Relaxed structures: Sc2CdSnO6

One point defect at a time was put into Sc2CdSnO6: Sc vacancy (site 1 of 2); Cd vacancy; Sn-on-Cd antisite. The perfect cell has 40 atoms. Its lattice was held, and the atoms relaxed.

A neutral Sc vacancy (site 1 of 2) in Sc2CdSnO6 (R3), 40-atom cell, spin-polarized, relaxed in r2SCAN:
{"group": "R3", "cell": {"a": 10.836, "c": 14.529}, "sites": [["Cd", "3a", 0, 0, 0.5271], ["Cd", "9b", 0.1649, 0.8244, 0.8353], ["O", "9b", 0.0102, 0.8363, 0.9564], ["O", "9b", 0.0103, 0.3351, 0.9581], ["O", "9b", 0.0158, 0.6498, 0.1145], ["O", "9b", 0.0194, 0.2056, 0.4532], ["O", "9b", 0.021, 0.1517, 0.1183], ["O", "9b", 0.158, 0.4604, 0.4528], ["O", "9b", 0.1657, 0.6705, 0.2828], ["O", "9b", 0.1699, 0.6769, 0.9585], ["Sc", "3a", 0, 0, 0.2264], ["Sc", "9b", 0.0001, 0.5014, 0.2296], ["Sc", "9b", 0.1661, 0.3341, 0.0529], ["Sn", "3a", 0, 0, 0.0184], ["Sn", "9b", 0.1652, 0.8298, 0.3479]]}

A neutral Sc vacancy (site 1 of 2) in Sc2CdSnO6 (R3), 40-atom cell, spin-polarized, relaxed in PBEsol:
{"group": "R3", "cell": {"a": 10.813, "c": 14.472}, "sites": [["Cd", "3a", 0, 0, 0.5249], ["Cd", "9b", 0.1668, 0.8276, 0.8343], ["O", "9b", 0.0001, 0.3448, 0.6253], ["O", "9b", 0.0101, 0.835, 0.9576], ["O", "9b", 0.0133, 0.6486, 0.115], ["O", "9b", 0.0171, 0.1999, 0.4541], ["O", "9b", 0.0227, 0.1528, 0.12], ["O", "9b", 0.1604, 0.4627, 0.4531], ["O", "9b", 0.166, 0.6694, 0.2799], ["O", "9b", 0.1686, 0.6762, 0.9587], ["Sc", "3a", 0, 0, 0.2275], ["Sc", "9b", 0.1668, 0.8317, 0.0532], ["Sc", "9b", 0.1679, 0.8314, 0.561], ["Sn", "3a", 0, 0, 0.019], ["Sn", "9b", 0.1684, 0.8299, 0.3481]]}

A neutral Cd vacancy in Sc2CdSnO6 (R3), 40-atom cell, spin-polarized, relaxed in r2SCAN:
{"group": "R3", "cell": {"a": 10.836, "c": 14.529}, "sites": [["Cd", "9b", 0.0021, 0.5012, 0.5003], ["O", "9b", 0.0017, 0.8371, 0.6293], ["O", "9b", 0.008, 0.3344, 0.9574], ["O", "9b", 0.0081, 0.8329, 0.9579], ["O", "9b", 0.0139, 0.7011, 0.4527], ["O", "9b", 0.0163, 0.15, 0.1179], ["O", "9b", 0.0175, 0.2148, 0.4522], ["O", "9b", 0.1685, 0.6768, 0.9581], ["O", "9b", 0.1816, 0.0349, 0.7861], ["Sc", "3a", 0, 0, 0.2252], ["Sc", "3a", 0, 0, 0.7055], ["Sc", "9b", 0.0024, 0.5023, 0.719], ["Sc", "9b", 0.0054, 0.504, 0.2265], ["Sn", "3a", 0, 0, 0.0171], ["Sn", "9b", 0.002, 0.5026, 0.0175]]}

A neutral Cd vacancy in Sc2CdSnO6 (R3), 40-atom cell, spin-polarized, relaxed in PBEsol:
{"group": "R3", "cell": {"a": 10.813, "c": 14.472}, "sites": [["Cd", "9b", 0.0036, 0.5013, 0.5008], ["O", "9b", 0.0003, 0.3423, 0.6235], ["O", "9b", 0.0014, 0.8373, 0.6285], ["O", "9b", 0.0083, 0.8315, 0.9577], ["O", "9b", 0.0138, 0.7003, 0.4535], ["O", "9b", 0.0154, 0.1499, 0.1182], ["O", "9b", 0.017, 0.2145, 0.4522], ["O", "9b", 0.1694, 0.6781, 0.9579], ["O", "9b", 0.1788, 0.0344, 0.7863], ["Sc", "3a", 0, 0, 0.2248], ["Sc", "3a", 0, 0, 0.7063], ["Sc", "9b", 0.0011, 0.501, 0.7199], ["Sc", "9b", 0.0065, 0.5041, 0.2258], ["Sn", "3a", 0, 0, 0.0158], ["Sn", "9b", 0.0023, 0.502, 0.0175]]}

A neutral Sn-on-Cd antisite in Sc2CdSnO6 (R3), 40-atom cell, relaxed in r2SCAN:
{"group": "R3", "cell": {"a": 10.836, "c": 14.529}, "sites": [["Cd", "9b", 0.0005, 0.5001, 0.4992], ["O", "9b", 0.0003, 0.3418, 0.6239], ["O", "9b", 0.0031, 0.8401, 0.6256], ["O", "9b", 0.0095, 0.8353, 0.9578], ["O", "9b", 0.015, 0.2118, 0.4523], ["O", "9b", 0.0152, 0.7019, 0.4523], ["O", "9b", 0.0171, 0.15, 0.1186], ["O", "9b", 0.1673, 0.674, 0.9595], ["O", "9b", 0.179, 0.0333, 0.7851], ["Sc", "3a", 0, 0, 0.2263], ["Sc", "3a", 0, 0, 0.7195], ["Sc", "9b", 0.0025, 0.5014, 0.7189], ["Sc", "9b", 0.1683, 0.3376, 0.5593], ["Sn", "3a", 0, 0, 0.0191], ["Sn", "3a", 0, 0, 0.4947], ["Sn", "9b", 0.1669, 0.3348, 0.3517]]}

A neutral Sn-on-Cd antisite in Sc2CdSnO6 (R3), 40-atom cell, relaxed in PBEsol:
{"group": "R3", "cell": {"a": 10.813, "c": 14.472}, "sites": [["Cd", "9b", 0.0004, 0.5, 0.4986], ["O", "9b", 0.0014, 0.3432, 0.6239], ["O", "9b", 0.0038, 0.8416, 0.6248], ["O", "9b", 0.0098, 0.8343, 0.9577], ["O", "9b", 0.0146, 0.2119, 0.4529], ["O", "9b", 0.0149, 0.7017, 0.4527], ["O", "9b", 0.0177, 0.1505, 0.1193], ["O", "9b", 0.1685, 0.6753, 0.9597], ["O", "9b", 0.1783, 0.0331, 0.7856], ["Sc", "3a", 0, 0, 0.2264], ["Sc", "3a", 0, 0, 0.7195], ["Sc", "9b", 0.0025, 0.5013, 0.7189], ["Sc", "9b", 0.1684, 0.3378, 0.5591], ["Sn", "3a", 0, 0, 0.0186], ["Sn", "3a", 0, 0, 0.495], ["Sn", "9b", 0.1669, 0.3348, 0.351]]}
